Relaxed structures: Zr2CN

In Zr2CN, every Zr atom was replaced by Ti, Nb or Hf. Each began in the structure of Zr2CN, and the atoms and the lattice relaxed within its symmetry.

Zr2CN (P4/mmm), relaxed in PBE (GPAW):
{"group": "P4/mmm", "cell": {"a": 3.284, "c": 4.643}, "sites": [["C", "1d", 0.5, 0.5, 0.5], ["N", "1a", 0, 0, 0], ["Zr", "1b", 0, 0, 0.5], ["Zr", "1c", 0.5, 0.5, 0]]}

Hf2CN (P4/mmm), relaxed in r2SCAN (our DFT code):
{"group": "P4/mmm", "cell": {"a": 3.24, "c": 4.584}, "sites": [["C", "1d", 0.5, 0.5, 0.5], ["Hf", "1b", 0, 0, 0.5], ["Hf", "1c", 0.5, 0.5, 0], ["N", "1a", 0, 0, 0]]}

Ti2CN (P4/mmm), held on the lattice of Zr2CN, relaxed in PBE (GPAW):
{"group": "P4/mmm", "cell": {"a": 3.284, "c": 4.643}, "sites": [["C", "1d", 0.5, 0.5, 0.5], ["N", "1a", 0, 0, 0], ["Ti", "1b", 0, 0, 0.5], ["Ti", "1c", 0.5, 0.5, 0]]}
